Relaxed structures: Ag2AlF5

The outermost plane of F on both faces of a (010) film of Ag2AlF5 was replaced by H, Cl or Br. The film has 40 atoms in its cell. They relaxed, at the in-plane lattice that an earlier step gave it.

A (010) film of Ag2AlF5, about 14 Å thick (on the ordered crystal's own axes), relaxed in PBEsol:
40
Lattice="9.8977 0 0 0 3.6971 0 0 0 26.7614" pbc="T T F"
F 3.592 1.849 6.646
F 6.305 1.849 6.646
Ag 1.696 1.849 7.805
Al 4.949 1.849 7.778
Ag 8.202 1.849 7.805
F 4.949 0 7.906
F 1.25 0 9.205
F 8.648 0 9.205
F 3.704 1.849 9.169
F 6.194 1.849 9.169
Al 0 0 10.519
F 0 1.849 10.486
Ag 3.546 0 10.595
Ag 6.352 0 10.595
F 1.271 0 11.79
F 8.627 0 11.79
F 3.657 1.849 12.126
F 6.24 1.849 12.126
F 4.949 0 13.381
Ag 1.443 1.849 13.381
Al 4.949 1.849 13.381
Ag 8.454 1.849 13.381
F 3.657 1.849 14.635
F 6.24 1.849 14.635
F 1.271 0 14.971
F 8.627 0 14.971
Al 0 0 16.242
Ag 3.546 0 16.167
Ag 6.352 0 16.167
F 0 1.849 16.275
F 1.25 0 17.556
F 8.648 0 17.556
F 3.704 1.849 17.593
F 6.194 1.849 17.593
F 4.949 0 18.855
Ag 1.696 1.849 18.956
Al 4.949 1.849 18.983
Ag 8.202 1.849 18.956
F 3.592 1.849 20.115
F 6.305 1.849 20.115

A (010) film of Ag2AlF5, about 14 Å thick (on the ordered crystal's own axes), relaxed in r2SCAN:
40
Lattice="9.8977 0 0 0 3.6971 0 0 0 26.7614" pbc="T T F"
F 3.603 1.849 6.623
F 6.295 1.849 6.623
Ag 1.689 1.849 7.782
Al 4.949 1.849 7.753
Ag 8.208 1.849 7.782
F 4.949 0 7.888
F 3.707 1.849 9.132
F 6.191 1.849 9.132
F 1.244 0 9.204
F 8.653 0 9.204
Al 0 0 10.511
F 0 1.849 10.479
Ag 3.527 0 10.578
Ag 6.371 0 10.578
F 1.263 0 11.775
F 8.635 0 11.775
F 3.668 1.849 12.129
F 6.229 1.849 12.129
F 4.949 0 13.381
Ag 1.468 1.849 13.381
Al 4.949 1.849 13.381
Ag 8.43 1.849 13.381
F 3.668 1.849 14.633
F 6.229 1.849 14.633
F 1.263 0 14.986
F 8.635 0 14.986
Ag 3.527 0 16.183
Ag 6.371 0 16.183
Al 0 0 16.25
F 0 1.849 16.283
F 1.244 0 17.557
F 8.653 0 17.557
F 3.707 1.849 17.629
F 6.191 1.849 17.629
F 4.949 0 18.873
Ag 1.689 1.849 18.98
Al 4.949 1.849 19.008
Ag 8.208 1.849 18.98
F 3.603 1.849 20.138
F 6.295 1.849 20.138

A (010) film of Ag2AlF5, about 14 Å thick (on the ordered crystal's own axes), with H for the outermost F, relaxed in PBEsol:
40
Lattice="9.8977 0 0 0 3.6971 0 0 0 26.469" pbc="T T F"
H 3.6 1.849 6.567
H 6.297 1.849 6.567
Ag 2.077 1.849 7.429
Ag 7.821 1.849 7.429
F 4.949 0 7.774
Al 4.949 1.849 7.815
F 1.267 0 8.911
F 8.631 0 8.911
F 3.74 1.849 9.164
F 6.157 1.849 9.164
Al 0 0 10.211
F 0 1.849 10.22
Ag 3.502 0 10.538
Ag 6.395 0 10.538
F 1.249 0 11.55
F 8.649 0 11.55
F 3.646 1.849 12.003
F 6.252 1.849 12.003
F 4.949 0 13.235
Ag 1.413 1.849 13.235
Al 4.949 1.849 13.235
Ag 8.485 1.849 13.235
F 3.646 1.849 14.466
F 6.252 1.849 14.466
F 1.249 0 14.919
F 8.649 0 14.919
Ag 3.502 0 15.931
Ag 6.395 0 15.931
F 0 1.849 16.249
Al 0 0 16.258
F 3.74 1.849 17.305
F 6.157 1.849 17.305
F 1.267 0 17.558
F 8.631 0 17.558
F 4.949 0 18.695
Al 4.949 1.849 18.654
Ag 2.077 1.849 19.04
Ag 7.821 1.849 19.04
H 3.6 1.849 19.902
H 6.297 1.849 19.902

A (010) film of Ag2AlF5, about 14 Å thick (on the ordered crystal's own axes), with H for the outermost F, relaxed in r2SCAN:
40
Lattice="9.8977 0 0 0 3.6971 0 0 0 26.469" pbc="T T F"
H 3.6 1.849 6.575
H 6.297 1.849 6.575
Ag 2.031 1.849 7.43
Ag 7.867 1.849 7.43
F 4.949 0 7.774
Al 4.949 1.849 7.78
F 1.26 0 8.931
F 8.638 0 8.931
F 3.742 1.849 9.121
F 6.155 1.849 9.121
Al 0 0 10.224
F 0 1.849 10.23
Ag 3.481 0 10.514
Ag 6.416 0 10.514
F 1.242 0 11.55
F 8.656 0 11.55
F 3.659 1.849 12.002
F 6.239 1.849 12.002
F 4.949 0 13.235
Ag 1.438 1.849 13.235
Al 4.949 1.849 13.235
Ag 8.46 1.849 13.235
F 3.659 1.849 14.467
F 6.239 1.849 14.467
F 1.242 0 14.919
F 8.656 0 14.919
Ag 3.481 0 15.955
Ag 6.416 0 15.955
Al 0 0 16.245
F 0 1.849 16.239
F 3.742 1.849 17.348
F 6.155 1.849 17.348
F 1.26 0 17.538
F 8.638 0 17.538
F 4.949 0 18.695
Al 4.949 1.849 18.689
Ag 2.031 1.849 19.039
Ag 7.867 1.849 19.039
H 3.6 1.849 19.894
H 6.297 1.849 19.894

A (010) film of Ag2AlF5, about 14 Å thick (on the ordered crystal's own axes), with Cl for the outermost F, relaxed in PBEsol:
40
Lattice="9.8977 0 0 0 3.6971 0 0 0 26.469" pbc="T T F"
Cl 3.281 1.849 6.012
Cl 6.617 1.849 6.012
Ag 1.508 1.849 7.629
Al 4.949 1.849 7.624
Ag 8.39 1.849 7.629
F 4.949 0 7.689
F 3.694 1.849 8.94
F 6.204 1.849 8.94
F 1.254 0 9.126
F 8.643 0 9.126
Al 0 0 10.422
Ag 3.533 0 10.424
Ag 6.364 0 10.424
F 0 1.849 10.395
F 1.277 0 11.686
F 8.62 0 11.686
F 3.665 1.849 11.968
F 6.233 1.849 11.968
F 4.949 0 13.235
Ag 1.443 1.849 13.235
Al 4.949 1.849 13.235
Ag 8.455 1.849 13.235
F 3.665 1.849 14.501
F 6.233 1.849 14.501
F 1.277 0 14.783
F 8.62 0 14.783
Al 0 0 16.047
Ag 3.533 0 16.045
Ag 6.364 0 16.045
F 0 1.849 16.074
F 1.254 0 17.343
F 8.643 0 17.343
F 3.694 1.849 17.529
F 6.204 1.849 17.529
F 4.949 0 18.78
Ag 1.508 1.849 18.84
Al 4.949 1.849 18.845
Ag 8.39 1.849 18.84
Cl 3.281 1.849 20.457
Cl 6.617 1.849 20.457

A (010) film of Ag2AlF5, about 14 Å thick (on the ordered crystal's own axes), with Cl for the outermost F, relaxed in r2SCAN:
40
Lattice="9.8977 0 0 0 3.6971 0 0 0 26.469" pbc="T T F"
Cl 3.288 1.849 5.969
Cl 6.61 1.849 5.969
Ag 1.5 1.849 7.621
Al 4.949 1.849 7.583
Ag 8.397 1.849 7.621
F 4.949 0 7.668
F 3.699 1.849 8.895
F 6.199 1.849 8.895
F 1.248 0 9.129
F 8.649 0 9.129
Al 0 0 10.419
Ag 3.513 0 10.403
Ag 6.385 0 10.403
F 0 1.849 10.392
F 1.27 0 11.674
F 8.627 0 11.674
F 3.676 1.849 11.97
F 6.222 1.849 11.97
F 4.949 0 13.235
Ag 1.47 1.849 13.235
Al 4.949 1.849 13.235
Ag 8.428 1.849 13.235
F 3.676 1.849 14.499
F 6.222 1.849 14.499
F 1.27 0 14.795
F 8.627 0 14.795
Al 0 0 16.05
Ag 3.513 0 16.066
Ag 6.385 0 16.066
F 0 1.849 16.077
F 1.248 0 17.34
F 8.649 0 17.34
F 3.699 1.849 17.574
F 6.199 1.849 17.574
F 4.949 0 18.801
Ag 1.5 1.849 18.848
Ag 8.397 1.849 18.848
Al 4.949 1.849 18.886
Cl 3.288 1.849 20.5
Cl 6.61 1.849 20.5

A (010) film of Ag2AlF5, about 14 Å thick (on the ordered crystal's own axes), with Br for the outermost F, relaxed in PBEsol:
40
Lattice="9.8977 0 0 0 3.6971 0 0 0 26.469" pbc="T T F"
Br 3.18 1.849 5.829
Br 6.718 1.849 5.829
Ag 1.453 1.849 7.627
Al 4.949 1.849 7.609
Ag 8.445 1.849 7.627
F 4.949 0 7.65
F 3.689 1.849 8.903
F 6.209 1.849 8.903
F 1.259 0 9.151
F 8.639 0 9.151
Al 0 0 10.44
Ag 3.528 0 10.415
Ag 6.37 0 10.415
F 0 1.849 10.415
F 1.28 0 11.701
F 8.618 0 11.701
F 3.668 1.849 11.963
F 6.229 1.849 11.963
F 4.949 0 13.235
Ag 1.442 1.849 13.235
Al 4.949 1.849 13.235
Ag 8.456 1.849 13.235
F 3.668 1.849 14.506
F 6.229 1.849 14.506
F 1.28 0 14.768
F 8.618 0 14.768
Al 0 0 16.029
Ag 3.528 0 16.054
Ag 6.37 0 16.054
F 0 1.849 16.054
F 1.259 0 17.318
F 8.639 0 17.318
F 3.689 1.849 17.566
F 6.209 1.849 17.566
F 4.949 0 18.819
Ag 1.453 1.849 18.842
Ag 8.445 1.849 18.842
Al 4.949 1.849 18.86
Br 3.18 1.849 20.64
Br 6.718 1.849 20.64

A (010) film of Ag2AlF5, about 14 Å thick (on the ordered crystal's own axes), with Br for the outermost F, relaxed in r2SCAN:
40
Lattice="9.8977 0 0 0 3.6971 0 0 0 26.469" pbc="T T F"
Br 3.183 1.849 5.783
Br 6.714 1.849 5.783
F 4.949 0 7.628
Ag 1.452 1.849 7.619
Al 4.949 1.849 7.567
Ag 8.446 1.849 7.619
F 3.696 1.849 8.858
F 6.202 1.849 8.858
F 1.252 0 9.153
F 8.645 0 9.153
Al 0 0 10.435
Ag 3.507 0 10.394
Ag 6.391 0 10.394
F 0 1.849 10.411
F 1.273 0 11.688
F 8.625 0 11.688
F 3.679 1.849 11.965
F 6.219 1.849 11.965
F 4.949 0 13.235
Ag 1.469 1.849 13.235
Al 4.949 1.849 13.235
Ag 8.429 1.849 13.235
F 3.679 1.849 14.504
F 6.219 1.849 14.504
F 1.273 0 14.781
F 8.625 0 14.781
Al 0 0 16.034
Ag 3.507 0 16.075
Ag 6.391 0 16.075
F 0 1.849 16.058
F 1.252 0 17.316
F 8.645 0 17.316
F 3.696 1.849 17.611
F 6.202 1.849 17.611
F 4.949 0 18.841
Ag 1.452 1.849 18.85
Ag 8.446 1.849 18.85
Al 4.949 1.849 18.902
Br 3.183 1.849 20.686
Br 6.714 1.849 20.686
